Relaxed structures: LiCuS

In LiCuS, every S atom was replaced by Se or Te. Each began in the structure of LiCuS, and the atoms and the lattice relaxed within its symmetry.

LiCuS (F-43m), relaxed in HSE06 (VASP):
{"group": "F-43m", "cell": {"a": 5.559}, "sites": [["Cu", "4b", 0, 0, 0.5], ["Li", "4a", 0, 0, 0], ["S", "4c", 0.25, 0.25, 0.25]]}

LiCuS (F-43m), relaxed in r2SCAN (VASP):
{"group": "F-43m", "cell": {"a": 5.527}, "sites": [["Cu", "4b", 0, 0, 0.5], ["Li", "4a", 0, 0, 0], ["S", "4c", 0.25, 0.25, 0.25]]}

LiCuS (F-43m), relaxed in SG4 (VASP):
{"group": "F-43m", "cell": {"a": 5.473}, "sites": [["Cu", "4b", 0, 0, 0.5], ["Li", "4a", 0, 0, 0], ["S", "4c", 0.25, 0.25, 0.25]]}

LiCuSe (F-43m), relaxed in PBEsol (VASP):
{"group": "F-43m", "cell": {"a": 5.757}, "sites": [["Cu", "4b", 0, 0, 0.5], ["Li", "4a", 0, 0, 0], ["Se", "4c", 0.25, 0.25, 0.25]]}

LiCuSe (F-43m), relaxed in r2SCAN (VASP):
{"group": "F-43m", "cell": {"a": 5.8}, "sites": [["Cu", "4b", 0, 0, 0.5], ["Li", "4a", 0, 0, 0], ["Se", "4c", 0.25, 0.25, 0.25]]}

LiCuSe (F-43m), relaxed in SG4 (VASP):
{"group": "F-43m", "cell": {"a": 5.747}, "sites": [["Cu", "4b", 0, 0, 0.5], ["Li", "4a", 0, 0, 0], ["Se", "4c", 0.25, 0.25, 0.25]]}

LiCuTe (F-43m), relaxed in PBEsol (VASP):
{"group": "F-43m", "cell": {"a": 6.152}, "sites": [["Cu", "4b", 0, 0, 0.5], ["Li", "4a", 0, 0, 0], ["Te", "4c", 0.25, 0.25, 0.25]]}

LiCuTe (F-43m), relaxed in r2SCAN (VASP):
{"group": "F-43m", "cell": {"a": 6.217}, "sites": [["Cu", "4b", 0, 0, 0.5], ["Li", "4a", 0, 0, 0], ["Te", "4c", 0.25, 0.25, 0.25]]}

LiCuTe (F-43m), relaxed in SG4 (VASP):
{"group": "F-43m", "cell": {"a": 6.139}, "sites": [["Cu", "4b", 0, 0, 0.5], ["Li", "4a", 0, 0, 0], ["Te", "4c", 0.25, 0.25, 0.25]]}

LiCuSe (F-43m), held on the lattice of LiCuS, relaxed in HSE06 (VASP):
{"group": "F-43m", "cell": {"a": 5.559}, "sites": [["Cu", "4b", 0, 0, 0.5], ["Li", "4a", 0, 0, 0], ["Se", "4c", 0.25, 0.25, 0.25]]}

LiCuSe (F-43m), held on the lattice of LiCuS, relaxed in PBEsol (VASP):
{"group": "F-43m", "cell": {"a": 5.483}, "sites": [["Cu", "4b", 0, 0, 0.5], ["Li", "4a", 0, 0, 0], ["Se", "4c", 0.25, 0.25, 0.25]]}

LiCuSe (F-43m), held on the lattice of LiCuS, relaxed in r2SCAN (VASP):
{"group": "F-43m", "cell": {"a": 5.527}, "sites": [["Cu", "4b", 0, 0, 0.5], ["Li", "4a", 0, 0, 0], ["Se", "4c", 0.25, 0.25, 0.25]]}

LiCuSe (F-43m), held on the lattice of LiCuS, relaxed in SG4 (VASP):
{"group": "F-43m", "cell": {"a": 5.473}, "sites": [["Cu", "4b", 0, 0, 0.5], ["Li", "4a", 0, 0, 0], ["Se", "4c", 0.25, 0.25, 0.25]]}
